Relaxed structures: CdSr4O5

In CdSr4O5, a fraction x of the Sr atoms was replaced by Ca. Every composition used one cell of 10 atoms with 4 of these sites, and the atoms and the lattice relaxed.

CdSr3CaO5 (Cm), relaxed in PBEsol (VASP):
{"group": "Cm", "cell": {"a": 11.637, "b": 3.537, "c": 8.609, "beta": 119.44}, "sites": [["Ca", "2a", 0.2029, 0, 0.8026], ["Cd", "2a", 0.4976, 0.5, 0.9981], ["O", "2a", 0.0048, 0, 0.5094], ["O", "2a", 0.1029, 0.5, 0.8984], ["O", "2a", 0.1982, 0, 0.294], ["O", "2a", 0.2965, 0.5, 0.7114], ["O", "2a", 0.3999, 0, 0.0862], ["Sr", "2a", 0.0978, 0.5, 0.3954], ["Sr", "2a", 0.296, 0.5, 0.1918], ["Sr", "2a", 0.4035, 0, 0.6127]]}

CdSr2Ca2O5 (Cm), relaxed in PBEsol (VASP):
{"group": "Cm", "cell": {"a": 11.493, "b": 3.468, "c": 8.475, "beta": 119.07}, "sites": [["Ca", "2a", 0.2978, 0.5, 0.2017], ["Ca", "2a", 0.4018, 0, 0.6033], ["Cd", "2a", 0.4991, 0.5, 0.9958], ["O", "2a", 0.0958, 0.5, 0.9069], ["O", "2a", 0.2096, 0, 0.2992], ["O", "2a", 0.3064, 0.5, 0.6984], ["O", "2a", 0.3978, 0, 0.1008], ["O", "2a", 0.4913, 0.5, 0.4986], ["Sr", "2a", 0.0982, 0.5, 0.391], ["Sr", "2a", 0.2022, 0, 0.8043]]}

CdSrCa3O5 (Cm), relaxed in PBEsol (VASP):
{"group": "Cm", "cell": {"a": 11.322, "b": 3.427, "c": 8.356, "beta": 119.45}, "sites": [["Ca", "2a", 0.0959, 0.5, 0.3912], ["Ca", "2a", 0.2042, 0, 0.805], ["Ca", "2a", 0.2975, 0.5, 0.1954], ["Cd", "2a", 0.0011, 0, 0.0046], ["O", "2a", 0.0045, 0, 0.4922], ["O", "2a", 0.1065, 0.5, 0.9073], ["O", "2a", 0.1979, 0, 0.2941], ["O", "2a", 0.2926, 0.5, 0.7042], ["O", "2a", 0.3978, 0, 0.1007], ["Sr", "2a", 0.4021, 0, 0.6052]]}

CdCa4O5 (C2/m), relaxed in PBEsol (VASP):
{"group": "C2/m", "cell": {"a": 11.131, "b": 3.374, "c": 8.223, "beta": 119.37}, "sites": [["Ca", "4i", 0.0979, 0.5, 0.3955], ["Ca", "4i", 0.2025, 0, 0.8009], ["Cd", "2a", 0, 0, 0], ["O", "2c", 0, 0, 0.5], ["O", "4i", 0.102, 0.5, 0.8992], ["O", "4i", 0.2022, 0, 0.3031]]}
